Lu9ZnGa2 (Cmmm)

This crystal was built from Y3Zn (P4/mmm) by replacing 66.7% of the Zn by Ga in an ordered pattern, then replacing Y by Lu.

How was it computed?
We optimised the atoms and lattice with plane-wave PBEsol in VASP, keeping the symmetry. For comparison we relaxed it with the hybrid HSE06 (our DFT code), the machine-learned potential SevenNet-0 and r2SCAN (our DFT code).

Computing times, on virtual CPUs of a shared AMD EPYC server
Method | k-points | One run
PBEsol (VASP) | 6×6×4 | not given
r2SCAN (our DFT code) | 6×6×4 | 53 s on 2 CPUs
HSE06 (our DFT code) | 6×6×4 | 62 s on 16 CPUs
HISS (our DFT code) | 6×6×4 | 78 s on 16 CPUs
SevenNet-0 | n/a | under 1 s on 1 CPU
One run is the wall time to compute the 12-atom cell from scratch, at fixed geometry with those k-points, plus any analysis of its bands, orbitals and charges, which differs between methods.

HSE06 tends to make a metal's bands too wide and its moments too large, so a GGA is often nearer to measurement. The density of states is a broadened average over interpolated bands, and can be 20% or more from the value at the Fermi level itself.

Where are the atoms?
The crystal is orthorhombic, Cmmm (No. 65), with a = 4.777 Å, b = 14.330 Å, c = 8.479 Å. Its sites are Ga 4j (0, 0.3350, 1/2); Zn 2d (0, 0, 1/2); Lu 4i (0, 0.3332, 0), 2a (0, 0, 0), 8n (0, 0.1664, 0.287), 4l (0, 1/2, 0.287).

What does the calculation predict?
Property | Method and value
Formation energy (eV/atom) | PBEsol gives −0.242, HSE06 gives −0.267, SevenNet-0 gives −0.240, r2SCAN gives −0.269
Volume per atom (Å³) | PBEsol gives 24.19, HSE06 gives 26.23, SevenNet-0 gives 25.66, r2SCAN gives 25.21
Bulk modulus (GPa) | SevenNet-0 gives 57, r2SCAN gives 58
Density of states within 0.4 eV of E_F (states/eV per atom) | PBEsol gives 1.00, HSE06 gives 0.77, r2SCAN gives 0.92
Shear modulus (GPa) | SevenNet-0 gives 8, r2SCAN gives 39
Debye temperature from elasticity (K) | SevenNet-0 gives 105, r2SCAN gives 224

It has no band gap in PBEsol, and the states at the Fermi level are mainly Lu d. It has none in HSE06 or HISS either.

What is known of its stability?
At 0 K, PBEsol in our DFT code finds no imaginary vibration at the zone centre.